Relaxed structures: CaSiO3

One point defect at a time was put into CaSiO3: O vacancy (site 1 of 9); O vacancy (site 4 of 9). The perfect cell has 30 atoms. Its lattice was held, and the atoms relaxed.

CaSiO3 (P-1), relaxed in r2SCAN (VASP):
{"group": "P-1", "cell": {"a": 7.09, "b": 7.329, "c": 7.939, "alpha": 103.4, "beta": 95.25, "gamma": 90.05}, "sites": [["Ca", "2i", 0.2362, 0.0706, 0.796], ["Ca", "2i", 0.239, 0.5768, 0.8001], ["Ca", "2i", 0.4712, 0.2492, 0.4948], ["O", "2i", 0.0932, 0.5127, 0.2736], ["O", "2i", 0.0942, 0.871, 0.2714], ["O", "2i", 0.1699, 0.2733, 0.5976], ["O", "2i", 0.1998, 0.769, 0.5718], ["O", "2i", 0.2275, 0.1794, 0.22], ["O", "2i", 0.2635, 0.8674, 0.9807], ["O", "2i", 0.2642, 0.3736, 0.982], ["O", "2i", 0.4641, 0.4637, 0.3033], ["O", "2i", 0.4652, 0.9368, 0.3016], ["Si", "2i", 0.0567, 0.7238, 0.3975], ["Si", "2i", 0.269, 0.3881, 0.1852], ["Si", "2i", 0.2696, 0.9542, 0.1852]]}

A neutral O vacancy (site 1 of 9) in CaSiO3 (P-1), 30-atom cell, relaxed in r2SCAN (VASP):
29
Lattice="7.0895 0.0001 0.0019 -0.0062 7.329 -0.0003 -0.7286 -1.8401 7.6883" pbc="T T T"
O 5.245 0.878 0.144
O 5.188 4.569 0.136
Si 1.773 6.724 1.443
Ca 5.144 2.694 1.482
Si 1.602 2.632 1.561
Ca 5.33 6.401 1.608
O 1.347 0.969 1.781
O 0.534 5.793 2.028
O 3.025 2.854 2.348
O 3.099 6.391 2.32
Si 0.274 4.368 2.917
O 5.734 4.368 2.975
O 5.384 0.907 3.286
Ca 2.975 0.94 3.814
Ca 3.411 4.574 3.875
O 1.069 4.491 4.328
O 0.774 0.937 4.633
Si 6.252 0.923 4.639
O 3.289 -0.805 5.385
O 3.264 2.646 5.374
O 5.899 -0.409 5.584
O 5.876 2.223 5.596
O 4.903 4.568 5.937
Ca 1.103 -0.864 6.163
Ca 1.08 2.82 6.179
Si 4.6 -1.18 6.254
Si 4.571 2.984 6.259
O 1.171 4.669 7.549
O 0.958 1.024 7.659

A neutral O vacancy (site 1 of 9) in CaSiO3 (P-1), 30-atom cell, relaxed in PBEsol (VASP):
29
Lattice="7.0785 -0.0001 -0.0072 -0.0064 7.325 -0.0016 -0.7374 -1.8404 7.6659" pbc="T T T"
O 5.173 4.562 0.146
O 5.229 0.876 0.161
Si 1.775 6.714 1.425
Ca 5.12 2.695 1.476
Si 1.6 2.639 1.55
Ca 5.312 6.39 1.599
O 1.351 0.969 1.776
O 0.517 5.791 2.006
O 3.029 2.861 2.348
O 3.101 6.373 2.316
Si 0.271 4.359 2.903
O 5.711 4.358 2.955
O 5.357 0.902 3.259
Ca 2.962 0.936 3.79
Ca 3.395 4.568 3.868
O 1.078 4.483 4.316
O 0.781 0.936 4.617
Si 6.239 0.921 4.613
O 3.241 2.629 5.342
O 3.265 -0.789 5.359
O 5.897 -0.414 5.572
O 5.875 2.23 5.578
O 4.873 4.565 5.902
Ca 1.103 -0.849 6.149
Ca 1.077 2.817 6.149
Si 4.577 -1.173 6.238
Si 4.548 2.976 6.238
O 1.169 4.666 7.499
O 0.957 1.028 7.617

A neutral O vacancy (site 4 of 9) in CaSiO3 (P-1), 30-atom cell, relaxed in r2SCAN (VASP):
29
Lattice="7.0895 0.0001 0.0019 -0.0062 7.329 -0.0003 -0.7286 -1.8401 7.6883" pbc="T T T"
O 5.242 0.927 0.117
O 5.209 4.588 0.152
Si 1.78 2.516 1.44
Si 1.784 6.638 1.446
Ca 5.286 2.711 1.496
Ca 5.307 6.479 1.556
O 1.508 0.91 1.727
O 0.465 3.259 2.113
O 0.475 5.883 2.109
O 3.104 2.862 2.321
O 3.112 6.292 2.317
Si -0.027 4.57 3.12
O 5.374 0.924 3.273
Ca 2.979 0.921 3.797
Ca 3.261 4.565 3.896
O 0.996 4.575 4.417
O 0.772 0.916 4.601
Si 6.255 0.921 4.619
O 3.276 -0.82 5.359
O 3.274 2.636 5.371
O 5.89 -0.406 5.563
O 5.88 2.214 5.599
O 4.889 4.571 5.944
Ca 1.087 -0.952 6.123
Si 4.589 -1.17 6.229
Ca 1.091 2.757 6.17
Si 4.575 2.983 6.266
O 1.159 0.918 7.557
O 1.153 4.559 7.555

A neutral O vacancy (site 4 of 9) in CaSiO3 (P-1), 30-atom cell, relaxed in PBEsol (VASP):
29
Lattice="7.0785 -0.0001 -0.0072 -0.0064 7.325 -0.0016 -0.7374 -1.8404 7.6659" pbc="T T T"
O 5.228 0.925 0.13
O 5.195 4.586 0.164
Si 1.783 2.522 1.429
Si 1.786 6.626 1.432
Ca 5.268 2.711 1.486
Ca 5.287 6.473 1.546
O 1.522 0.909 1.728
O 0.447 3.251 2.099
O 0.456 5.885 2.093
O 3.11 2.875 2.321
O 3.116 6.271 2.314
Si -0.042 4.568 3.118
O 5.347 0.921 3.243
Ca 2.967 0.919 3.774
Ca 3.241 4.562 3.891
O 1.003 4.574 4.412
O 0.78 0.914 4.585
Si 6.243 0.919 4.591
O 3.252 -0.804 5.331
O 3.248 2.618 5.342
O 5.887 -0.414 5.545
O 5.876 2.219 5.58
O 4.86 4.566 5.904
Ca 1.085 -0.947 6.101
Ca 1.088 2.75 6.145
Si 4.567 -1.165 6.209
Si 4.553 2.974 6.245
O 1.158 0.919 7.515
O 1.149 4.555 7.508
